Crystal record: SbIn3S4Te2 (Cm)

SbIn3S4Te2 was built from SbGa3S4Te2 (Cm; itself made from Ga2S2Te by substitution) by replacing Ga by In.

How was it computed?
HSE06: hybrid DFT (VASP), gave the structure
r2SCAN: meta-GGA DFT (VASP), relaxed for itself
PET-MAD-S 1.6: machine-learned potential, relaxed for itself

Computing times, on virtual CPUs of a shared Intel Xeon server
Method | k-points | One run
HSE06 (VASP) | 2×2×2 | 7.6 min on 12 CPUs
r2SCAN (VASP) | 5×5×5 | 5.7 min on 8 CPUs
mBJ (VASP) | 5×5×5 | 5.8 min on 6 CPUs
LMBJ (VASP) | 5×5×5 | 5.6 min on 6 CPUs
M08-HX (VASP) | 3×3×3 | 14 min on 16 CPUs
PET-MAD-S 1.6 | n/a | under 1 s on 1 CPU
One run is the wall time to compute the 10-atom cell from scratch, at fixed geometry with those k-points, plus any analysis of its bands, orbitals and charges, which differs between methods. Semilocal runs correct the energies, forces and stresses of HSE06 (VASP) for a coarse k-mesh, and a single run's time leaves them out.

Spin-orbit coupling is left out of the properties listed below, though the crystal holds Sb and Te. The formation energy's elemental references include the S8 molecule. The HSE06 k-mesh is coarse, which can put its gap about 0.05 eV off.

Where are the atoms?
The crystal is monoclinic (Cm). Its primitive cell in fractional coordinates:
a, b, c = 7.801, 7.801, 8.263 Å; α, β, γ = 123.62°, 123.62°, 58.49°
S 0.3352 0.8648 0.5983
S 0.8468 0.8468 0.0056
S 0.8904 0.8904 0.6244
S 0.8648 0.3352 0.5983
In 0.0576 0.0576 0.336
In 0.5928 0.089 0.772
In 0.089 0.5928 0.772
Sb 0.1294 0.1294 0.8307
Te 0.4676 0.4676 0.0837
Te 0.2931 0.2931 0.446

Sb has 3 S at 2.47 to 2.54 Å.

What is known of its stability?
At 0 K, PET-MAD-S 1.6 finds a vibration that is very soft or unstable.

What does the calculation predict?
Property | HSE06 | r2SCAN | PET-MAD-S 1.6
Band gap (eV) | 2.30 | 1.78 | n/a
Formation energy (eV/atom) | −0.417 | −0.472 | −0.496
Volume per atom (Å³) | 33.14 | 32.82 | 32.55
Bulk modulus (GPa) | n/a | n/a | 18
Harmonic-mean electron mass (m_e) | 0.791 | 0.844 | n/a

M08-HX typically makes a semiconductor's gap 2.1 eV too wide. The hybrid M08-HX in the program VASP disagrees on the band gap, giving 4.45 eV.